Relaxed structures: CsBr

Films of CsBr with (110) faces were cut to different thicknesses. Each has the bulk's composition, and bare surfaces. The in-plane lattice was held at the bulk's, and all atoms relaxed.

The (110) surface of CsBr (Pm-3m), 9.0 Å film, relaxed in PBEsol (VASP):
6
Lattice="4.2466 0 0 0 6.0056 0 0 0 19.0054" pbc="T T F"
Br 2.123 0 6.528
Cs 0 3.003 6.557
Cs 0 0 9.503
Br 2.123 3.003 9.503
Cs 0 3.003 12.448
Br 2.123 0 12.477

The (110) surface of CsBr (Pm-3m), 12.0 Å film, relaxed in PBEsol (VASP):
8
Lattice="4.2466 0 0 0 6.0056 0 0 0 22.0081" pbc="T T F"
Br 2.123 0 6.531
Cs 0 3.003 6.556
Cs 0 0 9.491
Br 2.123 3.003 9.489
Br 2.123 0 12.52
Cs 0 3.003 12.517
Cs 0 0 15.452
Br 2.123 3.003 15.477

The (110) surface of CsBr (Pm-3m), 15.0 Å film, relaxed in PBEsol (VASP):
10
Lattice="4.2466 0 0 0 6.0056 0 0 0 25.0109" pbc="T T F"
Br 2.123 0 6.527
Cs 0 3.003 6.554
Cs 0 0 9.489
Br 2.123 3.003 9.49
Br 2.123 0 12.505
Cs 0 3.003 12.505
Cs 0 0 15.522
Br 2.123 3.003 15.521
Br 2.123 0 18.484
Cs 0 3.003 18.457

The (110) surface of CsBr (Pm-3m), 18.0 Å film, relaxed in PBEsol (VASP):
12
Lattice="4.2466 0 0 0 6.0056 0 0 0 28.0136" pbc="T T F"
Br 2.123 0 6.525
Cs 0 3.003 6.552
Cs 0 0 9.487
Br 2.123 3.003 9.487
Br 2.123 0 12.507
Cs 0 3.003 12.504
Cs 0 0 15.509
Br 2.123 3.003 15.507
Br 2.123 0 18.527
Cs 0 3.003 18.527
Cs 0 0 21.462
Br 2.123 3.003 21.489
